Crystal record: Hf2MoAu (P4/mmm)

This crystal was modelled from Ti2MoAu (P4/mmm) by replacing Ti by Hf.

r2SCAN: meta-GGA DFT (our DFT code), gave the structure
HSE06: hybrid DFT (our DFT code), relaxed for itself
PBEsol: plane-wave DFT (our DFT code), relaxed for itself
RPA@r2SCAN: random-phase approximation (VASP), at the r2SCAN geometry

Computing times, on virtual CPUs of a shared AMD EPYC server
Method | k-points | One run
r2SCAN (our DFT code) | 11×11×6 | 40 s on 1 CPU
r2SCAN (VASP) | 11×11×6 | not given
PBEsol (our DFT code) | 11×11×6 | 25 s on 1 CPU
r2SCAN+SOC (our DFT code) | 11×11×6 | 66 s on 1 CPU
mBEEF (VASP) | 11×11×6 | not given
HSE06 (our DFT code) | 9×9×5 | 38 s on 4 CPUs
HSEsol (our DFT code) | 9×9×5 | 37 s on 4 CPUs
RPA@r2SCAN (VASP) | n/a | not given
One run is the wall time to compute the 4-atom cell from scratch, at fixed geometry with those k-points, plus any analysis of its bands, orbitals and charges, which differs between methods. The RPA's time for a cell covers about twenty starts of its program, on the primitive cell and several k-meshes, which count as one run.

The RPA's numerical error is about 5 meV per atom in a crystal with a clear gap and 15 in one without, or at times three times that, so it doesn't resolve smaller differences. HSE06 tends to make a metal's bands too wide and its moments too large, so a GGA is often nearer to measurement. The density of states is a broadened average over interpolated bands, and can be 20% or more from the value at the Fermi level itself.

data_Hf2MoAu
_symmetry_space_group_name_H-M 'P4/mmm'
_symmetry_Int_Tables_number 123
_cell_length_a 3.388
_cell_length_b 3.388
_cell_length_c 6.524
_cell_angle_alpha 90
_cell_angle_beta 90
_cell_angle_gamma 90
loop_
_atom_site_label
_atom_site_fract_x
_atom_site_fract_y
_atom_site_fract_z
Hf1 0 0 0.2359
Mo1 0.5 0.5 0
Au1 0.5 0.5 0.5

Property | Method and value
Formation energy (eV/atom) | r2SCAN gives −0.386, HSE06 gives −0.351, PBEsol gives −0.378, RPA@r2SCAN gives −0.325
Volume per atom (Å³) | r2SCAN gives 18.72, HSE06 gives 18.85, PBEsol gives 18.27
Bulk modulus (GPa) | HSE06 gives 154, PBEsol gives 165
Density of states at E_F (states/eV per atom) | r2SCAN gives 0.73, HSE06 gives 0.64, PBEsol gives 0.75
Shear modulus (GPa) | PBEsol gives 56
Debye temperature from elasticity (K) | PBEsol gives 246
Highest phonon at Γ (cm⁻¹) | r2SCAN gives 201, HSE06 gives 206, PBEsol gives 198

It has no band gap in r2SCAN, and the states at the Fermi level are mainly Hf d and Mo d. It has none in HSE06 or HSEsol either.

At 0 K, r2SCAN finds no imaginary vibration at the zone centre.